Relaxed structures: CuCNS

In CuCNS, one Cu atom in 8 was replaced by Li, Cr or W. All runs used one cell of 32 atoms, in which the atoms and the lattice relaxed.

Li substituting for Cu in CuCNS (P63mc), 1 in 8, relaxed in r2SCAN (VASP):
{"group": "P3m1", "cell": {"a": 7.631, "c": 10.927}, "sites": [["C", "1a", 0, 0, 0.7158], ["C", "1c", "2/3", "1/3", 0.2203], ["C", "3d", 0.1699, 0.3399, 0.2209], ["C", "3d", 0.5009, 0.0019, 0.7202], ["Cu", "1c", "2/3", "1/3", 0.4998], ["Cu", "3d", 0.1677, 0.3355, 0.5004], ["Cu", "3d", 0.5012, 0.0025, 0.9995], ["Li", "1a", 0, 0, 0.9968], ["N", "1a", 0, 0, 0.8227], ["N", "1c", "2/3", "1/3", 0.3273], ["N", "3d", 0.1686, 0.3372, 0.3279], ["N", "3d", 0.5015, 0.0031, 0.8272], ["S", "1a", 0, 0, 0.5643], ["S", "1c", "2/3", "1/3", 0.0687], ["S", "3d", 0.1724, 0.3448, 0.0699], ["S", "3d", 0.5002, 0.0004, 0.5686]]}

Li substituting for Cu in CuCNS (P63mc), 1 in 8, relaxed in PBEsol (VASP):
{"group": "P3m1", "cell": {"a": 7.588, "c": 10.876}, "sites": [["C", "1a", 0, 0, 0.7148], ["C", "1c", "2/3", "1/3", 0.2204], ["C", "3d", 0.1706, 0.3412, 0.2209], ["C", "3d", 0.5011, 0.0021, 0.7202], ["Cu", "1c", "2/3", "1/3", 0.5002], ["Cu", "3d", 0.1679, 0.3358, 0.5006], ["Cu", "3d", 0.5014, 0.0029, 0.9997], ["Li", "1a", 0, 0, 0.9974], ["N", "1a", 0, 0, 0.8227], ["N", "1c", "2/3", "1/3", 0.3285], ["N", "3d", 0.1691, 0.3381, 0.3289], ["N", "3d", 0.5018, 0.0035, 0.8282], ["S", "1a", 0, 0, 0.5623], ["S", "1c", "2/3", "1/3", 0.0677], ["S", "3d", 0.1733, 0.3466, 0.069], ["S", "3d", 0.5002, 0.0004, 0.5675]]}

Cr substituting for Cu in CuCNS (P63mc), 1 in 8, spin-polarized, relaxed in r2SCAN (VASP):
{"group": "P3m1", "cell": {"a": 7.618, "c": 11.001}, "sites": [["C", "1a", 0, 0, 0.7053], ["C", "1c", "2/3", "1/3", 0.2228], ["C", "3d", 0.1737, 0.3474, 0.2223], ["C", "3d", 0.5011, 0.0023, 0.7219], ["Cr", "1a", 0, 0, 0.9915], ["Cu", "1c", "2/3", "1/3", 0.5009], ["Cu", "3d", 0.1701, 0.3402, 0.4997], ["Cu", "3d", 0.5023, 0.0046, 0.9994], ["N", "1a", 0, 0, 0.812], ["N", "1c", "2/3", "1/3", 0.3291], ["N", "3d", 0.1735, 0.347, 0.3287], ["N", "3d", 0.5018, 0.0036, 0.8282], ["S", "1a", 0, 0, 0.5556], ["S", "1c", "2/3", "1/3", 0.0719], ["S", "3d", 0.1733, 0.3467, 0.0719], ["S", "3d", 0.5004, 0.0008, 0.5712]]}

Cr substituting for Cu in CuCNS (P63mc), 1 in 8, spin-polarized, relaxed in PBEsol (VASP):
{"group": "P3m1", "cell": {"a": 7.556, "c": 10.934}, "sites": [["C", "1a", 0, 0, 0.7091], ["C", "1c", "2/3", "1/3", 0.2218], ["C", "3d", 0.1726, 0.3452, 0.2219], ["C", "3d", 0.501, 0.0021, 0.7212], ["Cr", "1a", 0, 0, 0.9938], ["Cu", "1c", "2/3", "1/3", 0.5002], ["Cu", "3d", 0.1689, 0.3378, 0.4999], ["Cu", "3d", 0.5018, 0.0037, 0.9993], ["N", "1a", 0, 0, 0.8173], ["N", "1c", "2/3", "1/3", 0.3293], ["N", "3d", 0.1718, 0.3437, 0.3295], ["N", "3d", 0.5015, 0.003, 0.8286], ["S", "1a", 0, 0, 0.5583], ["S", "1c", "2/3", "1/3", 0.0698], ["S", "3d", 0.1725, 0.3449, 0.0702], ["S", "3d", 0.5003, 0.0007, 0.5693]]}

W substituting for Cu in CuCNS (P63mc), 1 in 8, spin-polarized, relaxed in r2SCAN (VASP):
{"group": "P3m1", "cell": {"a": 7.543, "c": 11.006}, "sites": [["C", "1a", 0, 0, 0.7172], ["C", "1c", "2/3", "1/3", 0.2195], ["C", "3d", 0.1806, 0.3612, 0.2235], ["C", "3d", 0.5021, 0.0042, 0.7196], ["Cu", "1c", "2/3", "1/3", 0.4972], ["Cu", "3d", 0.0042, 0.5021, 0.9974], ["Cu", "3d", 0.1663, 0.3325, 0.4999], ["N", "1a", 0, 0, 0.8249], ["N", "1c", "2/3", "1/3", 0.3258], ["N", "3d", 0.1718, 0.3435, 0.3293], ["N", "3d", 0.5029, 0.0058, 0.8259], ["S", "1a", 0, 0, 0.5678], ["S", "1c", "2/3", "1/3", 0.069], ["S", "3d", 0.1679, 0.3358, 0.0661], ["S", "3d", 0.5004, 0.0009, 0.5693], ["W", "1a", 0, 0, 0.0048]]}

W substituting for Cu in CuCNS (P63mc), 1 in 8, spin-polarized, relaxed in PBEsol (VASP):
{"group": "P3m1", "cell": {"a": 7.487, "c": 10.952}, "sites": [["C", "1a", 0, 0, 0.7209], ["C", "1c", "2/3", "1/3", 0.2188], ["C", "3d", 0.1838, 0.3675, 0.2238], ["C", "3d", 0.5025, 0.005, 0.7186], ["Cu", "1c", "2/3", "1/3", 0.4964], ["Cu", "3d", 0.0025, 0.5013, 0.9963], ["Cu", "3d", 0.1655, 0.331, 0.5], ["N", "1a", 0, 0, 0.8299], ["N", "1c", "2/3", "1/3", 0.326], ["N", "3d", 0.172, 0.344, 0.3303], ["N", "3d", 0.5032, 0.0065, 0.8258], ["S", "1a", 0, 0, 0.5702], ["S", "1c", "2/3", "1/3", 0.0671], ["S", "3d", 0.1693, 0.3386, 0.0651], ["S", "3d", 0.5005, 0.0009, 0.5673], ["W", "1a", 0, 0, 0.0082]]}
